Computed properties of Ni4Se (P-421c)

This crystal was derived from Pd4Se (P-421c) by replacing Pd by Ni.

How was it computed?
PBEsol: plane-wave DFT (VASP), gave the structure
SevenNet-0: machine-learned potential, relaxed for itself
r2SCAN: meta-GGA DFT (VASP), at the PBEsol geometry

Computing times, on virtual CPUs of a shared Intel Xeon server
Method | k-points | One run
PBEsol (VASP) | 7×7×6 | not given
r2SCAN (VASP) | 7×7×6 | not given
SevenNet-0 | n/a | under 1 s on 1 CPU
PBEsol+DMFT (w2dynamics) | 8×8×6 | 7.5 min on 8 CPUs
One run is the wall time to compute the 10-atom cell from scratch, at fixed geometry with those k-points, plus any analysis of its bands, orbitals and charges, which differs between methods. DMFT's k-points and times are for primitive cells, which can have fewer atoms, and one run covers its bands and all the iterations of its loop.

The properties listed below are for a state with no moment on Ni. The density of states is a broadened average over interpolated bands, and can be 20% or more from the value at the Fermi level itself.

What does the calculation predict?
Property | Method and value
Formation energy (eV/atom) | PBEsol gives 0.015, SevenNet-0 gives 0.073
Volume per atom (Å³) | PBEsol gives 11.73, SevenNet-0 gives 12.35
Density of states within 0.4 eV of E_F (states/eV per atom) | PBEsol gives 0.93, r2SCAN gives 0.85

It has no band gap in PBEsol, and the states at the Fermi level are mainly Ni d. Dynamical mean-field theory (PBEsol+DMFT in w2dynamics; U = 8.5 eV and J = 0.93 eV on Ni d; a static U of 3 eV on Se p) describes the paramagnet at 600 K. Such results depend on U and J, and some true Mott insulators stay metals. The paramagnet is a Fermi liquid. It has a mass enhancement of 1.6 and no large unscreened d moment.

What is known of its stability?
At 0 K, SevenNet-0 finds a vibration that is very soft or unstable.

Where are the atoms?
The crystal is tetragonal (P-421c). Its primitive cell in extended XYZ format, in Å:
10
Lattice="4.7336 0 0 0 4.7336 0 0 0 5.236" pbc="T T T"
Se 0 0 0
Se 2.367 2.367 2.618
Ni 0.554 1.247 1.826
Ni 1.247 4.18 3.41
Ni 4.18 3.487 1.826
Ni 3.487 0.554 3.41
Ni 2.92 1.12 0.792
Ni 3.614 2.92 4.444
Ni 1.813 3.614 0.792
Ni 1.12 1.813 4.444